Relaxed structures: Rb

One point defect at a time was put into pure Rb: Rb vacancy; Rb interstitial. The perfect cell has 36 atoms. Its lattice was held, and the atoms relaxed.

Rb (P63/mmc), relaxed in r2SCAN (VASP):
{"group": "P6_3/mmc", "cell": {"a": 5.085, "c": 8.504}, "sites": [["Rb", "2c", "1/3", "2/3", 0.25]]}

A neutral Rb vacancy in Rb (P63/mmc), 36-atom cell, relaxed in r2SCAN (VASP):
{"group": "P-6m2", "cell": {"a": 15.256, "c": 17.008}, "sites": [["Rb", "1b", 0, 0, 0.5], ["Rb", "1c", "1/3", "2/3", 0], ["Rb", "1d", "1/3", "2/3", 0.5], ["Rb", "1e", "2/3", "1/3", 0], ["Rb", "1f", "2/3", "1/3", 0.5], ["Rb", "6l", 0.3304, 0.0011, 0], ["Rb", "6m", 0.0008, 0.3331, 0.5], ["Rb", "6n", 0.1102, 0.2203, 0.2473], ["Rb", "6n", 0.1108, 0.5554, 0.2488], ["Rb", "6n", 0.4457, 0.2228, 0.2515]]}

A neutral Rb vacancy in Rb (P63/mmc), 36-atom cell, relaxed in PBEsol (VASP):
{"group": "P-6m2", "cell": {"a": 14.772, "c": 16.446}, "sites": [["Rb", "1b", 0, 0, 0.5], ["Rb", "1c", "1/3", "2/3", 0], ["Rb", "1d", "1/3", "2/3", 0.5], ["Rb", "1e", "2/3", "1/3", 0], ["Rb", "1f", "2/3", "1/3", 0.5], ["Rb", "6l", 0.3301, 0.001, 0], ["Rb", "6m", 0.0008, 0.333, 0.5], ["Rb", "6n", 0.1098, 0.2196, 0.2465], ["Rb", "6n", 0.1108, 0.5554, 0.249], ["Rb", "6n", 0.4458, 0.2229, 0.2512]]}

A neutral Rb interstitial in Rb (P63/mmc), 36-atom cell, relaxed in r2SCAN (VASP):
{"group": "P-3m1", "cell": {"a": 15.256, "c": 17.008}, "sites": [["Rb", "1a", 0, 0, 0], ["Rb", "6i", 0.1084, 0.5542, 0.6365], ["Rb", "6i", 0.1115, 0.2231, 0.6219], ["Rb", "6i", 0.1127, 0.5563, 0.1269], ["Rb", "6i", 0.1267, 0.2534, 0.1585], ["Rb", "6i", 0.2175, 0.435, 0.8854], ["Rb", "6i", 0.2261, 0.4522, 0.3916]]}

A neutral Rb interstitial in Rb (P63/mmc), 36-atom cell, relaxed in PBEsol (VASP):
{"group": "P-3m1", "cell": {"a": 14.772, "c": 16.446}, "sites": [["Rb", "1a", 0, 0, 0], ["Rb", "6i", 0.1084, 0.5542, 0.6363], ["Rb", "6i", 0.1114, 0.2229, 0.6221], ["Rb", "6i", 0.1125, 0.5563, 0.1264], ["Rb", "6i", 0.1275, 0.2549, 0.1587], ["Rb", "6i", 0.2178, 0.4355, 0.8845], ["Rb", "6i", 0.226, 0.452, 0.3921]]}
